Ti3Pt2Al (P4/mmm)

This crystal was derived from Ti3Pt2Ga (P4/mmm) by replacing Ga by Al.

How was it computed?
We optimised the atoms and lattice with plane-wave r2SCAN in our DFT code, keeping the symmetry. For comparison we relaxed it with the hybrid HSE06 (our DFT code) and PBEsol (our DFT code).

Computing times, on virtual CPUs of a shared AMD EPYC server
Method | k-points | One run
r2SCAN (our DFT code) | 13×13×3 | 37 s on 1 CPU
r2SCAN (VASP) | 13×13×3 | not given
PBEsol (our DFT code) | 13×13×3 | 20 s on 1 CPU
TM (VASP) | 13×13×3 | not given
r2SCAN+SOC (our DFT code) | 13×13×3 | 57 s on 1 CPU
HSE06 (our DFT code) | 11×11×3 | 29 s on 4 CPUs
HSEsol (our DFT code) | 11×11×3 | 29 s on 4 CPUs
One run is the wall time to compute the 6-atom cell from scratch, at fixed geometry with those k-points, plus any analysis of its bands, orbitals and charges, which differs between methods.

HSE06 tends to make a metal's bands too wide and its moments too large, so a GGA is often nearer to measurement. The density of states is a broadened average over interpolated bands, and can be 20% or more from the value at the Fermi level itself.

Where are the atoms?
data_Ti3Pt2Al
_symmetry_space_group_name_H-M 'P4/mmm'
_symmetry_Int_Tables_number 123
_cell_length_a 2.814
_cell_length_b 2.814
_cell_length_c 11.77
_cell_angle_alpha 90
_cell_angle_beta 90
_cell_angle_gamma 90
loop_
_atom_site_label
_atom_site_fract_x
_atom_site_fract_y
_atom_site_fract_z
Ti1 0 0 0
Ti2 0 0 0.3274
Al1 0.5 0.5 0.5
Pt1 0.5 0.5 0.1635

What does the calculation predict?
Property | Method and value
Formation energy (eV/atom) | r2SCAN gives −0.789, HSE06 gives −0.798, PBEsol gives −0.753
Volume per atom (Å³) | r2SCAN gives 15.53, HSE06 gives 15.42, PBEsol gives 15.24
Bulk modulus (GPa) | HSE06 gives 175, PBEsol gives 173
Density of states at E_F (states/eV per atom) | r2SCAN gives 0.99, HSE06 gives 0.76, PBEsol gives 1.00
Shear modulus (GPa) | HSE06 gives 73, PBEsol gives 89
Debye temperature from elasticity (K) | HSE06 gives 360, PBEsol gives 395

It has no band gap in r2SCAN, and the states at the Fermi level are mainly Ti d. It has none in HSE06 or HSEsol either.

What is known of its stability?
At 0 K, r2SCAN finds no imaginary vibration at the zone centre.